Crystal record: GdFeCoGe2 (I-4m2)

GdFeCoGe2 was derived from CeFeCoGe2 (I-4m2; itself made from GdCo2Ge2 by substitution) by replacing Ce by Gd.

Structure relaxed by PBEsol in the program VASP. Relaxed separately: the machine-learned potential SevenNet-l3i5.

Computing times, on virtual CPUs of a shared server
Method | k-points | One run
PBEsol (VASP) | 10×10×10 | 7.5 min on 8 CPUs
SevenNet-l3i5 | n/a | under 1 s on 1 CPU
One run is the wall time to compute the 5-atom cell from scratch, at fixed geometry with those k-points, plus any analysis of its bands, orbitals and charges, which differs between methods.

The density of states is a broadened average over interpolated bands, and can be 20% or more from the value at the Fermi level itself. PBEsol: Without U the 4f levels lie too near the Fermi level. The spins were started parallel, and another order may lie lower.

The crystal is tetragonal (I-4m2). Its primitive cell in extended XYZ format, in Å:
5
Lattice="0 -3.9645 0 -3.9645 0 0 1.9822 -1.9822 -4.9419" pbc="T T T"
Fe -1.982 -3.964 -2.471
Co 0 -1.982 -2.471
Ge -1.982 -1.982 -1.297
Ge 0 -3.964 -3.645
Gd 0 0 0

At 0 K, SevenNet-l3i5 finds no imaginary vibration in a supercell of 40 atoms.

Property | PBEsol | SevenNet-l3i5
Formation energy (eV/atom) | −0.621 | −0.581
Spin moment per atom (μB) | 1.41 | n/a
Volume per atom (Å³) | 15.53 | 16.22
Bulk modulus (GPa) | n/a | 121
Density of states at E_F (states/eV per atom) | 0.58 | n/a

It has no band gap in PBEsol, and the states at the Fermi level are mainly Fe d and Co d.